Relaxed structures: SnSiGe2

Films of SnSiGe2 with (11-20) faces were cut to different thicknesses. Hydrogen caps every broken bond. The in-plane lattice was held at the bulk's, and all atoms relaxed.

The (11-20) surface of SnSiGe2 (P3m1), 4.1 Å film, hydrogen-capped, relaxed in LDA (GPAW):
16
Lattice="6.7344 0 0 0 7.0639 0 0 0 17.8603" pbc="T T F"
H 3.452 2.084 6.507
H 6.53 1.814 6.726
H 3.436 5.109 6.698
H 0.114 5.252 6.693
Sn 2.963 1.193 7.89
Si 3.896 5.887 7.902
Ge 0.371 1.128 8.003
Ge 6.278 5.918 7.979
Ge 6.278 2.387 9.881
Ge 0.371 4.66 9.857
Si 3.896 2.355 9.959
Sn 2.963 4.725 9.97
H 6.53 5.346 11.134
H 3.436 1.577 11.162
H 0.114 1.72 11.168
H 3.452 5.616 11.354

The (11-20) surface of SnSiGe2 (P3m1), 6.1 Å film, hydrogen-capped, relaxed in LDA (GPAW):
20
Lattice="6.7344 0 0 0 7.0639 0 0 0 19.9013" pbc="T T F"
H 3.422 2.102 6.485
H 3.471 5.098 6.663
H 0.144 5.251 6.745
H 6.504 1.805 6.751
Sn 2.958 1.191 7.866
Si 3.895 5.885 7.875
Ge 0.362 1.14 8.033
Ge 6.279 5.915 8.023
Si 3.879 2.341 9.951
Ge 6.277 2.374 9.951
Ge 0.354 4.687 9.951
Sn 2.969 4.724 9.951
Ge 0.362 1.14 11.868
Ge 6.279 5.915 11.878
Sn 2.958 1.191 12.035
Si 3.895 5.885 12.027
H 6.504 1.805 13.15
H 3.471 5.098 13.238
H 0.144 5.251 13.156
H 3.422 2.102 13.416

The (11-20) surface of SnSiGe2 (P3m1), 8.2 Å film, hydrogen-capped, relaxed in LDA (GPAW):
24
Lattice="6.7344 0 0 0 7.0639 0 0 0 21.9422" pbc="T T F"
H 3.393 2.098 6.451
H 3.495 5.095 6.641
H 6.482 1.809 6.793
H 0.165 5.252 6.778
Sn 2.96 1.19 7.844
Si 3.897 5.886 7.857
Ge 6.278 5.916 8.047
Ge 0.366 1.141 8.063
Si 3.88 2.343 9.926
Sn 2.966 4.721 9.931
Ge 6.282 2.367 9.99
Ge 0.346 4.695 9.986
Ge 0.346 1.163 11.956
Sn 2.966 1.189 12.011
Si 3.88 5.875 12.016
Ge 6.282 5.899 11.952
Ge 6.278 2.384 13.895
Ge 0.366 4.673 13.88
Si 3.897 2.354 14.085
Sn 2.96 4.722 14.098
H 6.482 5.341 15.149
H 0.165 1.72 15.164
H 3.495 1.563 15.302
H 3.393 5.63 15.491
